Relaxed structures: SrIrCoO6

Films of SrIrCoO6 with (11-20) faces were cut to different thicknesses. Each has the bulk's composition, and bare surfaces. The in-plane lattice was held at the bulk's, and all atoms relaxed.

SrIrCoO6 (P312), relaxed in PBEsol (our DFT code):
{"group": "P312", "cell": {"a": 5.05, "c": 5.222}, "sites": [["Co", "1d", "1/3", "2/3", 0.5], ["Ir", "1f", "2/3", "1/3", 0.5], ["O", "6l", 0.0096, 0.3941, 0.6998], ["Sr", "1a", 0, 0, 0]]}

SrIrCoO6 (P312), relaxed in SG4 (VASP):
{"group": "P312", "cell": {"a": 5.06, "c": 5.258}, "sites": [["Co", "1d", "1/3", "2/3", 0.5], ["Ir", "1f", "2/3", "1/3", 0.5], ["O", "6l", 0.0106, 0.3944, 0.6992], ["Sr", "1a", 0, 0, 0]]}

The (11-20) surface of SrIrCoO6 (P312), 5.1 Å film, relaxed in PBEsol (our DFT code):
18
Lattice="5.222 0 0 0 8.7474 0 0 0 17.5639" pbc="T T F"
O 2.793 7.548 5.45
Ir 2.694 7.609 7.161
O 1.456 6.18 7.537
O 3.871 6.12 7.609
O 1.468 0.226 7.672
O 3.861 0.26 7.761
O 2.578 2.881 8.238
Sr 5.169 3.047 8.378
Co 2.608 1.118 8.778
Co 2.614 5.492 8.786
Sr 0.053 7.42 9.186
O 2.644 7.255 9.326
O 1.361 4.634 9.803
O 3.754 4.599 9.892
O 1.351 1.746 9.955
O 3.766 1.807 10.027
Ir 2.528 3.236 10.402
O 2.429 3.175 12.113

The (11-20) surface of SrIrCoO6 (P312), 5.1 Å film, relaxed in SG4 (VASP):
18
Lattice="5.2578 0 0 0 8.7645 0 0 0 17.5639" pbc="T T F"
O 2.665 7.629 5.429
Ir 2.645 7.638 7.16
O 1.428 6.166 7.529
O 3.85 6.154 7.542
O 1.435 0.247 7.739
O 3.844 0.253 7.757
O 2.623 2.865 8.257
Sr 5.248 2.997 8.389
Co 2.629 5.49 8.743
Co 2.628 1.108 8.821
Sr 0.01 7.379 9.175
O 2.635 7.247 9.307
O 1.414 4.635 9.807
O 3.823 4.629 9.825
O 1.408 1.772 10.021
O 3.83 1.784 10.035
Ir 2.613 3.256 10.403
O 2.592 3.247 12.135

The (11-20) surface of SrIrCoO6 (P312), 5.1 Å film, relaxed in r2SCAN (our DFT code) (doubtful):
18
Lattice="5.285 0 0 0 8.7462 0 0 0 17.5639" pbc="T T F"
O 2.643 7.802 5.449
Ir 2.643 7.671 7.143
O 1.431 6.202 7.449
O 3.856 6.202 7.45
O 1.43 0.216 7.856
O 3.856 0.216 7.857
O 2.642 2.77 8.261
Sr 5.284 2.831 8.35
Co 2.643 5.448 8.618
Co 2.642 1.075 8.946
Sr 0.001 7.204 9.214
O 2.643 7.143 9.303
O 1.429 4.589 9.707
O 3.855 4.589 9.707
O 1.429 1.829 10.114
O 3.854 1.829 10.115
Ir 2.642 3.298 10.421
O 2.642 3.429 12.115

The (11-20) surface of SrIrCoO6 (P312), 7.6 Å film, spin-polarized, relaxed in PBEsol (our DFT code) (doubtful):
27
Lattice="5.222 0 0 0 8.7474 0 0 0 20.0891" pbc="T T F"
O 3.649 6.282 6.337
O 4.001 2.599 6.614
O 4.311 0.042 7.461
Co 3.181 1.492 7.539
O 1.943 0.006 7.554
Ir 3.1 7.31 7.626
Sr 0.157 4.26 7.808
O 1.875 2.661 8.219
O 1.784 6.068 8.384
O 3.837 1.715 9.295
O 3.779 6.967 9.3
O 3.76 4.392 9.594
Ir 2.611 2.897 10.045
Co 2.611 5.75 10.045
Sr 0 8.734 10.045
O 1.462 4.392 10.496
O 1.385 1.715 10.794
O 1.443 6.967 10.789
O 3.438 6.068 11.705
O 3.347 2.661 11.87
Sr 5.065 4.26 12.281
O 3.278 0.006 12.535
Ir 2.122 7.31 12.464
O 0.911 0.042 12.628
Co 2.041 1.492 12.55
O 1.221 2.599 13.475
O 1.573 6.282 13.752

The (11-20) surface of SrIrCoO6 (P312), 10.1 Å film, spin-polarized, relaxed in PBEsol (our DFT code):
36
Lattice="5.222 0 0 0 8.7474 0 0 0 22.6143" pbc="T T F"
O 3.866 6.203 6.373
O 3.964 2.719 6.64
O 4.444 0.077 7.285
O 2.078 8.731 7.368
Co 3.265 1.483 7.497
Ir 3.251 7.309 7.561
Sr 0.318 4.164 7.92
O 1.837 6.177 8.328
O 1.886 2.365 8.381
O 4.105 1.872 9.243
O 3.866 7.084 9.276
Sr 0.541 0.085 9.409
O 3.721 4.453 9.428
Co 2.653 5.801 9.968
Ir 2.773 2.879 10.109
O 1.556 4.323 10.293
O 1.624 7.123 10.8
O 1.79 1.506 10.97
O 3.432 5.879 11.644
O 3.598 2.749 11.814
O 3.666 8.696 12.321
Ir 2.449 7.253 12.505
Co 2.569 1.427 12.646
O 1.501 0.079 13.186
Sr 4.681 4.458 13.205
O 1.356 2.71 13.338
O 1.117 6.246 13.372
O 3.336 6.739 14.233
O 3.385 1.803 14.287
Sr 4.904 8.538 14.694
Ir 1.971 2.935 15.053
Co 1.957 5.856 15.117
O 3.144 4.357 15.246
O 0.778 4.451 15.33
O 1.258 7.093 15.974
O 1.356 1.83 16.241

The (11-20) surface of SrIrCoO6 (P312), 10.1 Å film, spin-polarized, relaxed in r2SCAN (our DFT code) (doubtful):
36
Lattice="5.285 0 0 0 8.7462 0 0 0 22.6143" pbc="T T F"
O 3.821 6.198 6.387
O 3.928 2.716 6.603
O 4.447 0.091 7.266
O 2.051 8.721 7.369
Co 3.238 1.493 7.455
Ir 3.236 7.317 7.573
Sr 0.289 4.166 7.89
O 1.808 6.142 8.345
O 1.863 2.368 8.376
O 4.128 1.945 9.227
O 3.864 7.094 9.28
Sr 0.495 0.077 9.398
O 3.722 4.471 9.415
Co 2.664 5.791 9.955
Ir 2.782 2.855 10.115
O 1.579 4.284 10.332
O 1.633 7.13 10.809
O 1.821 1.485 10.965
O 3.464 5.858 11.65
O 3.652 2.757 11.805
O 3.706 8.657 12.282
Ir 2.503 7.228 12.499
Co 2.621 1.418 12.659
O 1.563 0.098 13.199
Sr 4.79 4.45 13.216
O 1.421 2.721 13.334
O 1.157 6.319 13.387
O 3.422 6.741 14.238
O 3.477 1.769 14.269
Sr 4.996 8.539 14.725
Ir 2.049 2.944 15.042
O 3.234 4.348 15.245
Co 2.047 5.866 15.159
O 0.838 4.465 15.348
O 1.357 7.089 16.011
O 1.464 1.824 16.227
